Crystal record: Sr2Bi2NiTe2O12 (R-3)

Sr2Bi2NiTe2O12 was built from Ba2La2NiTe2O12 (R-3) by replacing La by Bi, then replacing Ba by Sr.

HSE06: hybrid DFT (VASP), gave the structure
r2SCAN: meta-GGA DFT (VASP), relaxed for itself
SevenNet-l3i5: machine-learned potential, relaxed for itself

Computing times, on virtual CPUs of a shared AMD EPYC server
Method | k-points | One run
HSE06 (VASP) | 2×2×2 | not given
r2SCAN (VASP) | 4×4×4 | not given
SevenNet-l3i5 | n/a | 1.2 s on 1 CPU
PBEsol+DMFT (w2dynamics) | 8×8×8 | 26 min on 8 CPUs
One run is the wall time to compute the 19-atom cell from scratch, at fixed geometry with those k-points, plus any analysis of its bands, orbitals and charges, which differs between methods. Semilocal runs correct the energies, forces and stresses of HSE06 (VASP) for a coarse k-mesh, and a single run's time leaves them out. DMFT's k-points and times are for primitive cells, which can have fewer atoms, and one run covers its bands and all the iterations of its loop.

Spin-orbit coupling is left out of the properties listed below, though the crystal holds Bi and Te. The HSE06 k-mesh is coarse, which can put its gap about 0.1 eV off. The spins were started parallel, and another order may lie lower.

Property | Method and value
Band gap (eV) | HSE06 gives 4.29, r2SCAN gives 2.37
Formation energy (eV/atom) | HSE06 gives −1.637, r2SCAN gives −1.759
Spin moment per atom (μB) | HSE06 gives 0.11, r2SCAN gives 0.11
Volume per atom (Å³) | HSE06 gives 12.88, r2SCAN gives 12.85, SevenNet-l3i5 gives 13.28

PBEsol in the program VASP disagrees on the band gap, giving 0.85 eV. Dynamical mean-field theory (PBEsol+DMFT in w2dynamics; U = 8.9 eV and J = 0.93 eV on Ni d; a static U of 8 eV on O p and 2 eV on Te p) describes the paramagnet at 600 K. Such results depend on U and J, and a gap is typically 0.6 eV off. The paramagnet is an insulator, whose states are 48% Ni d just below the gap and 2% just above. It has a gap of about 3.9 eV and unscreened d moments of up to 1.9 μB.

At 0 K, SevenNet-l3i5 finds a vibration that is very soft or unstable.

The crystal is trigonal (R-3). Its primitive cell in POSCAR format:
Sr2Bi2NiTe2O12
1.0
2.7932 4.838 0
-2.7932 4.838 0
0 -3.2253 9.052
O Ni Te Sr Bi
12 1 2 2 2
Direct
0.5648 0.6727 0.3565
0.4352 0.3273 0.6435
0.6727 0.119 0.3565
0.3273 0.881 0.6435
0.119 0.5648 0.3565
0.881 0.4352 0.6435
0.2865 0.1451 0.1285
0.7135 0.8549 0.8715
0.1451 0.6969 0.1285
0.8549 0.3031 0.8715
0.6969 0.2865 0.1285
0.3031 0.7135 0.8715
0 0 0
0.5849 0.5849 0.7547
0.4151 0.4151 0.2453
0.8652 0.8652 0.5956
0.1348 0.1348 0.4044
0.723 0.723 0.1691
0.277 0.277 0.8309